Relaxed structures: HfZrGe2Se8

Hydrostatic pressure was applied to HfZrGe2Se8. The atoms and the lattice relaxed at each pressure.

HfZrGe2Se8 (C222), unstable to distortion according to a learned potential, relaxed in PBEsol (VASP):
{"group": "C222", "cell": {"a": 7.224, "b": 12.493, "c": 7.221}, "sites": [["Ge", "4k", 0.25, 0.25, 0.7513], ["Hf", "2a", 0, 0, 0], ["Se", "4g", 0, 0.2089, 0], ["Se", "4h", 0, 0.2898, 0.5], ["Se", "8l", 0.2495, 0.0503, 0.7521], ["Zr", "2c", 0, 0.5, 0.5]]}

HfZrGe2Se8 (C222), unstable to distortion according to a learned potential, relaxed in PBE (SIESTA):
{"group": "C222", "cell": {"a": 7.496, "b": 12.215, "c": 7.487}, "sites": [["Ge", "4k", 0.25, 0.25, 0.751], ["Hf", "2a", 0, 0, 0], ["Se", "4g", 0, 0.215, 0], ["Se", "4h", 0, 0.2839, 0.5], ["Se", "8l", 0.2492, 0.0379, 0.7518], ["Zr", "2c", 0, 0.5, 0.5]]}

HfZrGe2Se8 (C222), at 1 GPa, relaxed in PBEsol (VASP):
{"group": "C222", "cell": {"a": 7.211, "b": 12.3, "c": 7.209}, "sites": [["Ge", "4k", 0.25, 0.25, 0.7513], ["Hf", "2a", 0, 0, 0], ["Se", "4g", 0, 0.2114, 0], ["Se", "4h", 0, 0.2873, 0.5], ["Se", "8l", 0.2495, 0.0482, 0.752], ["Zr", "2c", 0, 0.5, 0.5]]}

HfZrGe2Se8 (C222), at 1 GPa, relaxed in PBE (SIESTA) (doubtful: it relaxed to a cell whose proportions differ from the given one's by over 8%):
{"group": "C222", "cell": {"a": 7.522, "b": 11.421, "c": 7.505}, "sites": [["Ge", "4k", 0.25, 0.25, 0.7504], ["Hf", "2a", 0, 0, 0], ["Se", "4g", 0, 0.2307, 0], ["Se", "4h", 0, 0.2678, 0.5], ["Se", "8l", 0.2492, 0.0168, 0.7514], ["Zr", "2c", 0, 0.5, 0.5]]}

HfZrGe2Se8 (C222), at 2 GPa, relaxed in PBEsol (VASP):
{"group": "C222", "cell": {"a": 7.324, "b": 10.539, "c": 7.384}, "sites": [["Ge", "4k", 0.25, 0.25, 0.7502], ["Hf", "2a", 0, 0, 0], ["Se", "4g", 0, 0.2465, 0], ["Se", "4h", 0, 0.2512, 0.5], ["Se", "8l", 0.2491, 0.0042, 0.7513], ["Zr", "2c", 0, 0.5, 0.5]]}

HfZrGe2Se8 (C222), at 2 GPa, relaxed in PBE (SIESTA):
{"group": "C222", "cell": {"a": 7.496, "b": 11.107, "c": 7.487}, "sites": [["Ge", "4k", 0.25, 0.25, 0.7502], ["Hf", "2a", 0, 0, 0], ["Se", "4g", 0, 0.2371, 0], ["Se", "4h", 0, 0.2612, 0.5], ["Se", "8l", 0.2491, 0.0104, 0.7513], ["Zr", "2c", 0, 0.5, 0.5]]}

HfZrGe2Se8 (C222), at 4 GPa, relaxed in PBEsol (VASP):
{"group": "C222", "cell": {"a": 7.415, "b": 9.524, "c": 7.36}, "sites": [["Ge", "4k", 0.25, 0.25, 0.7498], ["Hf", "2a", 0, 0, 0], ["Se", "4g", 0, 0.2713, 0], ["Se", "4h", 0, 0.2262, 0.5], ["Se", "8l", 0.249, 0.0214, 0.2488], ["Zr", "2c", 0, 0.5, 0.5]]}

HfZrGe2Se8 (C222), at 4 GPa, relaxed in PBE (SIESTA):
{"group": "C222", "cell": {"a": 7.45, "b": 10.468, "c": 7.487}, "sites": [["Ge", "4k", 0.25, 0.25, 0.7499], ["Hf", "2a", 0, 0, 0], ["Se", "4g", 0, 0.2505, 0], ["Se", "4h", 0, 0.2477, 0.5], ["Se", "8l", 0.2493, 0.0028, 0.2487], ["Zr", "2c", 0, 0.5, 0.5]]}
